Relaxed structures: YPO4

Films of YPO4 with (110) faces were cut to different thicknesses. Each has the bulk's composition, and bare surfaces. The in-plane lattice was held at the bulk's, and all atoms relaxed.

The (110) surface of YPO4 (I41/amd), 4.9 Å film, relaxed in r2SCAN (our DFT code):
12
Lattice="5.7366 0.0056 0 -2.5771 5.1252 0 0 0 17.1461" pbc="T T F"
O 4.492 1.266 6.445
O -1.332 3.865 6.445
P -1.289 2.563 7.238
Y 2.868 0.003 7.456
O 3.158 2.307 8.123
O 0.001 2.824 8.123
O 1.29 0.262 9.023
O 1.87 4.869 9.023
Y 1.58 2.565 9.69
P 0 0 9.909
O -0.044 1.302 10.701
O 3.203 3.829 10.701

The (110) surface of YPO4 (I41/amd), 4.9 Å film, relaxed in PBEsol (our DFT code):
12
Lattice="5.7224 0 0 -2.5756 5.11 0 0 0 17.1461" pbc="T T F"
O 4.473 1.244 6.441
O -1.326 3.866 6.441
P -1.288 2.555 7.235
Y 2.861 0 7.466
O 3.139 2.289 8.126
O 0.008 2.821 8.126
O 1.296 0.266 9.02
O 1.851 4.844 9.02
Y 1.573 2.555 9.68
P 0 0 9.911
O -0.039 1.311 10.705
O 3.185 3.799 10.705

The (110) surface of YPO4 (I41/amd), 4.9 Å film, relaxed in r2SCAN+rVV10 (our DFT code):
12
Lattice="5.7186 0.0133 0 -2.5621 5.1126 0 0 0 17.1461" pbc="T T F"
O 4.487 1.267 6.448
O -1.33 3.859 6.448
P -1.281 2.556 7.24
Y 2.859 0.007 7.452
O 3.149 2.305 8.124
O 0.008 2.821 8.124
O 1.289 0.264 9.022
O 1.868 4.862 9.022
Y 1.578 2.563 9.694
P 0 0 9.906
O -0.049 1.302 10.698
O 3.206 3.823 10.698

The (110) surface of YPO4 (I41/amd), 4.9 Å film, relaxed in LDA (CP2K):
12
Lattice="5.6602 0.0156 0 -2.5337 5.0615 0 0 0 17.1461" pbc="T T F"
O 4.445 1.24 6.477
O -1.318 3.837 6.477
P -1.267 2.531 7.258
Y 2.83 0.008 7.466
O 3.104 2.264 8.141
O 0.022 2.813 8.141
O 1.289 0.282 9.005
O 1.837 4.795 9.005
Y 1.563 2.539 9.68
P 0 0 9.888
O -0.051 1.307 10.67
O 3.178 3.771 10.67

The (110) surface of YPO4 (I41/amd), 7.3 Å film, relaxed in r2SCAN (our DFT code):
18
Lattice="5.7366 0.0056 0 -2.5771 5.1252 0 0 0 19.5824" pbc="T T F"
O 4.501 1.268 6.459
O -1.341 3.862 6.459
P -1.289 2.563 7.263
Y 2.868 0.003 7.437
O 3.175 2.285 8.156
O -0.015 2.846 8.156
O 1.24 0.359 8.952
O 1.92 4.772 8.952
P 0 0 9.791
Y 1.58 2.565 9.791
O -0.237 1.269 10.631
O 3.397 3.862 10.631
O 2.548 1.267 11.427
O 0.611 3.863 11.427
Y -1.289 2.563 12.145
P 2.868 0.003 12.319
O 4.053 0.541 13.124
O -0.893 4.59 13.124

The (110) surface of YPO4 (I41/amd), 7.3 Å film, relaxed in PBEsol (our DFT code):
18
Lattice="5.7224 0 0 -2.5756 5.11 0 0 0 19.5824" pbc="T T F"
O 4.481 1.247 6.458
O -1.334 3.863 6.458
P -1.288 2.555 7.266
Y 2.861 0 7.448
O 3.155 2.268 8.163
O -0.008 2.842 8.163
O 1.245 0.364 8.949
O 1.902 4.746 8.949
P 0 0 9.791
Y 1.573 2.555 9.791
O -0.235 1.276 10.633
O 3.382 3.834 10.633
O 2.541 1.272 11.419
O 0.605 3.838 11.419
Y -1.288 2.555 12.134
P 2.861 0 12.316
O 4.05 0.547 13.124
O -0.903 4.563 13.124

The (110) surface of YPO4 (I41/amd), 7.3 Å film, relaxed in r2SCAN+rVV10 (our DFT code):
18
Lattice="5.7186 0.0133 0 -2.5621 5.1126 0 0 0 19.5824" pbc="T T F"
O 4.496 1.27 6.464
O -1.339 3.856 6.464
P -1.281 2.556 7.267
Y 2.859 0.007 7.437
O 3.166 2.284 8.16
O -0.009 2.842 8.16
O 1.24 0.359 8.952
O 1.916 4.767 8.952
P 0 0 9.791
Y 1.578 2.563 9.791
O -0.238 1.269 10.63
O 3.394 3.857 10.63
O 2.542 1.271 11.423
O 0.614 3.855 11.423
Y -1.281 2.556 12.146
P 2.859 0.007 12.315
O 4.046 0.54 13.119
O -0.89 4.586 13.119

The (110) surface of YPO4 (I41/amd), 7.3 Å film, relaxed in LDA (CP2K):
18
Lattice="5.6602 0.0156 0 -2.5337 5.0615 0 0 0 19.5824" pbc="T T F"
O 4.449 1.242 6.504
O -1.322 3.835 6.504
P -1.267 2.531 7.298
Y 2.83 0.008 7.466
O 3.121 2.248 8.189
O 0.005 2.829 8.189
O 1.24 0.368 8.958
O 1.886 4.709 8.958
P 0 0 9.791
Y 1.563 2.539 9.791
O -0.23 1.273 10.625
O 3.356 3.804 10.625
O 2.524 1.278 11.393
O 0.602 3.799 11.393
Y -1.267 2.531 12.117
P 2.83 0.008 12.284
O 4.02 0.546 13.078
O -0.893 4.531 13.078

The (110) surface of YPO4 (I41/amd), 9.7 Å film, relaxed in r2SCAN (our DFT code):
24
Lattice="5.7366 0.0056 0 -2.5771 5.1252 0 0 0 22.0187" pbc="T T F"
O 4.497 1.267 6.453
O -1.337 3.863 6.453
P -1.289 2.563 7.256
Y 2.868 0.003 7.439
O 3.172 2.291 8.147
O -0.013 2.84 8.147
O 1.243 0.348 8.96
O 1.916 4.782 8.96
P 0 0 9.807
Y 1.58 2.565 9.774
O -0.209 1.265 10.655
O 3.369 3.865 10.655
O 2.659 1.268 11.364
O 0.5 3.862 11.364
P 2.868 0.003 12.212
Y -1.289 2.563 12.245
O 4.112 0.351 13.059
O -0.952 4.78 13.059
O 0.304 2.288 13.872
O 2.856 2.843 13.872
Y 0 0 14.58
P 1.58 2.565 14.763
O 1.629 1.265 15.566
O 1.531 3.866 15.566

The (110) surface of YPO4 (I41/amd), 9.7 Å film, relaxed in PBEsol (our DFT code):
24
Lattice="5.7224 0 0 -2.5756 5.11 0 0 0 22.0187" pbc="T T F"
O 4.477 1.246 6.455
O -1.331 3.864 6.455
P -1.288 2.555 7.26
Y 2.861 0 7.452
O 3.153 2.274 8.156
O -0.006 2.836 8.156
O 1.248 0.354 8.96
O 1.898 4.756 8.96
P 0 0 9.811
Y 1.573 2.555 9.774
O -0.208 1.273 10.66
O 3.355 3.837 10.66
O 2.653 1.273 11.359
O 0.494 3.837 11.359
P 2.861 0 12.208
Y -1.288 2.555 12.245
O 4.109 0.354 13.059
O -0.963 4.756 13.059
O 0.291 2.274 13.863
O 2.855 2.836 13.863
Y 0 0 14.567
P 1.573 2.555 14.759
O 1.616 1.246 15.564
O 1.531 3.864 15.564

The (110) surface of YPO4 (I41/amd), 9.7 Å film, relaxed in r2SCAN+rVV10 (our DFT code):
24
Lattice="5.7186 0.0133 0 -2.5621 5.1126 0 0 0 22.0187" pbc="T T F"
O 4.492 1.269 6.462
O -1.335 3.857 6.462
P -1.281 2.556 7.263
Y 2.859 0.007 7.442
O 3.163 2.29 8.155
O -0.007 2.836 8.155
O 1.243 0.347 8.964
O 1.913 4.778 8.964
P 0 0 9.81
Y 1.578 2.563 9.778
O -0.209 1.265 10.658
O 3.366 3.861 10.658
O 2.65 1.272 11.361
O 0.506 3.854 11.361
P 2.859 0.007 12.208
Y -1.281 2.556 12.241
O 4.103 0.354 13.054
O -0.946 4.772 13.054
O 0.304 2.283 13.864
O 2.853 2.843 13.864
Y 0 0 14.577
P 1.578 2.563 14.755
O 1.632 1.262 15.557
O 1.524 3.864 15.557

The (110) surface of YPO4 (I41/amd), 9.7 Å film, relaxed in LDA (CP2K):
24
Lattice="5.6602 0.0156 0 -2.5337 5.0615 0 0 0 22.0187" pbc="T T F"
O 4.444 1.241 6.514
O -1.318 3.836 6.514
P -1.267 2.531 7.306
Y 2.83 0.008 7.483
O 3.119 2.254 8.196
O 0.007 2.823 8.196
O 1.243 0.359 8.981
O 1.884 4.718 8.981
P 0 0 9.823
Y 1.563 2.539 9.791
O -0.204 1.268 10.665
O 3.331 3.809 10.665
O 2.626 1.275 11.353
O 0.501 3.802 11.353
P 2.83 0.008 12.195
Y -1.267 2.531 12.228
O 4.073 0.367 13.037
O -0.947 4.71 13.037
O 0.289 2.246 13.822
O 2.837 2.831 13.822
Y 0 0 14.535
P 1.563 2.539 14.713
O 1.614 1.233 15.505
O 1.512 3.844 15.505

The (110) surface of YPO4 (I41/amd), 12.2 Å film, relaxed in r2SCAN (our DFT code):
30
Lattice="5.7366 0.0056 0 -2.5771 5.1252 0 0 0 24.4551" pbc="T T F"
O 4.498 1.268 6.452
O -1.339 3.863 6.452
P -1.289 2.563 7.255
Y 2.868 0.003 7.435
O 3.173 2.289 8.146
O -0.013 2.842 8.146
O 1.243 0.351 8.955
O 1.917 4.779 8.955
P 0 0 9.801
Y 1.58 2.565 9.774
O -0.215 1.265 10.646
O 3.374 3.865 10.646
O 2.648 1.266 11.373
O 0.511 3.864 11.373
P 2.868 0.003 12.228
Y -1.289 2.563 12.228
O 4.096 0.375 13.083
O -0.936 4.756 13.083
O 0.353 2.187 13.809
O 2.806 2.943 13.809
Y 0 0 14.681
P 1.58 2.565 14.655
O 1.825 1.297 15.5
O 1.334 3.833 15.5
O 4.773 1.304 16.309
O -1.613 3.827 16.309
Y 2.868 0.003 17.02
P -1.289 2.563 17.2
O 3.264 2.028 18.003
O -0.105 3.103 18.003

The (110) surface of YPO4 (I41/amd), 12.2 Å film, relaxed in PBEsol (our DFT code):
30
Lattice="5.7224 0 0 -2.5756 5.11 0 0 0 24.4551" pbc="T T F"
O 4.479 1.246 6.456
O -1.332 3.864 6.456
P -1.288 2.555 7.262
Y 2.861 0 7.451
O 3.153 2.272 8.157
O -0.006 2.838 8.157
O 1.248 0.357 8.957
O 1.899 4.753 8.957
P 0 0 9.806
Y 1.573 2.555 9.777
O -0.214 1.273 10.654
O 3.36 3.837 10.654
O 2.643 1.271 11.37
O 0.504 3.839 11.37
P 2.861 0 12.228
Y -1.288 2.555 12.228
O 4.095 0.377 13.085
O -0.948 4.733 13.085
O 0.341 2.173 13.801
O 2.806 2.937 13.801
P 1.573 2.555 14.649
Y 0 0 14.678
O 1.816 1.28 15.498
O 1.331 3.83 15.498
O 4.759 1.283 16.298
O -1.612 3.827 16.298
Y 2.861 0 17.004
P -1.288 2.555 17.194
O 3.246 2.005 17.999
O -0.099 3.105 17.999

The (110) surface of YPO4 (I41/amd), 12.2 Å film, relaxed in r2SCAN+rVV10 (our DFT code):
30
Lattice="5.7186 0.0133 0 -2.5621 5.1126 0 0 0 24.4551" pbc="T T F"
O 4.493 1.269 6.465
O -1.336 3.857 6.465
P -1.281 2.556 7.267
Y 2.859 0.007 7.443
O 3.164 2.288 8.159
O -0.007 2.838 8.159
O 1.243 0.351 8.963
O 1.914 4.775 8.963
P 0 0 9.808
Y 1.578 2.563 9.783
O -0.215 1.265 10.654
O 3.371 3.861 10.654
O 2.639 1.27 11.373
O 0.518 3.856 11.373
P 2.859 0.007 12.228
Y -1.281 2.556 12.228
O 4.086 0.378 13.082
O -0.93 4.748 13.082
O 0.352 2.185 13.801
O 2.804 2.94 13.801
P 1.578 2.563 14.647
Y 0 0 14.672
O 1.825 1.295 15.492
O 1.332 3.831 15.492
O 4.76 1.305 16.296
O -1.603 3.82 16.296
Y 2.859 0.007 17.012
P -1.281 2.556 17.188
O 3.251 2.034 17.99
O -0.095 3.092 17.99

The (110) surface of YPO4 (I41/amd), 12.2 Å film, relaxed in LDA (CP2K):
30
Lattice="5.6602 0.0156 0 -2.5337 5.0615 0 0 0 24.4551" pbc="T T F"
O 4.446 1.241 6.529
O -1.319 3.836 6.529
P -1.267 2.531 7.322
Y 2.83 0.008 7.497
O 3.119 2.253 8.212
O 0.007 2.824 8.212
O 1.243 0.362 8.994
O 1.884 4.716 8.994
P 0 0 9.834
Y 1.563 2.539 9.808
O -0.209 1.268 10.674
O 3.335 3.809 10.674
O 2.617 1.274 11.377
O 0.509 3.803 11.377
P 2.83 0.008 12.228
Y -1.267 2.531 12.228
O 4.057 0.388 13.078
O -0.93 4.689 13.078
O 0.337 2.154 13.781
O 2.79 2.923 13.781
Y 0 0 14.647
P 1.563 2.539 14.621
O 1.8 1.266 15.461
O 1.327 3.811 15.461
O 4.705 1.276 16.243
O -1.578 3.801 16.243
Y 2.83 0.008 16.958
P -1.267 2.531 17.133
O 3.204 2.006 17.926
O -0.078 3.071 17.926
